Relaxed structures: CdI3

In CdI3, a fraction x of the I atoms was replaced by Cl. Every composition used one cell of 8 atoms with 6 of these sites, and the atoms and the lattice relaxed.

CdI3 (C2), relaxed in LDA (CP2K) (doubtful: it relaxed to a cell whose proportions differ from the given one's by over 8%):
{"group": "C2", "cell": {"a": 12.405, "b": 6.721, "c": 8.533, "beta": 119.25}, "sites": [["Cd", "4c", 0.1857, 0.9906, 0.0816], ["I", "2a", 0, 0.7126, 0], ["I", "2b", 0, 0.7445, 0.5], ["I", "4c", 0.1078, 0.243, 0.7865], ["I", "4c", 0.2311, 0.2523, 0.363]]}

CdI2Cl (C2), relaxed in r2SCAN (VASP) (doubtful: it relaxed to a cell whose proportions differ from the given one's by over 8%):
{"group": "C2", "cell": {"a": 12.864, "b": 6.703, "c": 9.394, "beta": 125.9}, "sites": [["Cd", "4c", 0.1889, 0.9907, 0.0858], ["Cl", "2a", 0, 0.7739, 0], ["Cl", "2b", 0, 0.7313, 0.5], ["I", "4c", 0.1038, 0.2315, 0.7914], ["I", "4c", 0.2469, 0.7396, 0.6327]]}

CdI2Cl (C2), relaxed in HSE06 (our DFT code):
{"group": "C2", "cell": {"a": 13.206, "b": 6.618, "c": 10.517, "beta": 126.06}, "sites": [["Cd", "4c", 0.1908, 0.9993, 0.0861], ["Cl", "2a", 0, 0.7927, 0], ["Cl", "2b", 0, 0.7163, 0.5], ["I", "4c", 0.1105, 0.2367, 0.821], ["I", "4c", 0.2431, 0.7239, 0.6489]]}

CdI2Cl (C2), relaxed in LDA (CP2K):
{"group": "C2", "cell": {"a": 12.511, "b": 6.188, "c": 9.146, "beta": 126.39}, "sites": [["Cd", "4c", 0.1835, 0.9834, 0.0813], ["Cl", "2a", 0, 0.7316, 0], ["Cl", "2b", 0, 0.74, 0.5], ["I", "4c", 0.0908, 0.2348, 0.7761], ["I", "4c", 0.2436, 0.2604, 0.3599]]}

Cd2I3Cl3 (C2), relaxed in N12 (VASP):
{"group": "C2", "cell": {"a": 13.162, "b": 7.014, "c": 10.968, "beta": 125.37}, "sites": [["Cd", "4c", 0.1237, 0.9924, 0.9304], ["Cl", "2a", 0, 0.1724, 0], ["Cl", "4c", 0.0405, 0.8069, 0.2996], ["I", "2b", 0, 0.8137, 0.5], ["I", "4c", 0.2263, 0.2432, 0.8352]]}

Cd2I3Cl3 (C2), relaxed in HSE06 (our DFT code):
{"group": "C2", "cell": {"a": 13.257, "b": 6.66, "c": 10.791, "beta": 125.88}, "sites": [["Cd", "4c", 0.119, 0.0014, 0.9277], ["Cl", "2a", 0, 0.2004, 0], ["Cl", "4c", 0.0412, 0.7847, 0.2965], ["I", "2b", 0, 0.7899, 0.5], ["I", "4c", 0.2201, 0.2543, 0.8221]]}

Cd2ICl5 (C2), relaxed in HSE06 (our DFT code):
{"group": "C2", "cell": {"a": 12.195, "b": 6.403, "c": 9.533, "beta": 119.91}, "sites": [["Cd", "4c", 0.1941, 0.005, 0.0905], ["Cl", "2a", 0, 0.7902, 0], ["Cl", "4c", 0.1339, 0.2612, 0.8668], ["Cl", "4c", 0.2422, 0.7027, 0.6546], ["I", "2b", 0, 0.7009, 0.5]]}

CdCl3 (C2), relaxed in PBEsol (our DFT code):
{"group": "C2", "cell": {"a": 11.81, "b": 6.112, "c": 8.659, "beta": 124.55}, "sites": [["Cd", "4c", 0.1982, 0.9953, 0.0975], ["Cl", "2a", 0, 0.7562, 0], ["Cl", "2b", 0, 0.725, 0.5], ["Cl", "4c", 0.1124, 0.2524, 0.8322], ["Cl", "4c", 0.2299, 0.7261, 0.6257]]}

CdCl3 (C2), relaxed in N12 (VASP) (doubtful: it relaxed to a cell whose proportions differ from the given one's by over 8%):
{"group": "C2", "cell": {"a": 12.509, "b": 6.562, "c": 9.958, "beta": 125.14}, "sites": [["Cd", "4c", 0.1996, 0.0132, 0.0887], ["Cl", "2a", 0, 0.8169, 0], ["Cl", "2b", 0, 0.6751, 0.5], ["Cl", "4c", 0.133, 0.2761, 0.8753], ["Cl", "4c", 0.221, 0.6792, 0.6446]]}

CdCl3 (C2), relaxed in HSE06 (our DFT code):
{"group": "C2", "cell": {"a": 12.497, "b": 6.313, "c": 9.201, "beta": 125.77}, "sites": [["Cd", "4c", 0.1983, 0.0006, 0.095], ["Cl", "2a", 0, 0.7874, 0], ["Cl", "2b", 0, 0.7112, 0.5], ["Cl", "4c", 0.1266, 0.252, 0.845], ["Cl", "4c", 0.2202, 0.7125, 0.6291]]}
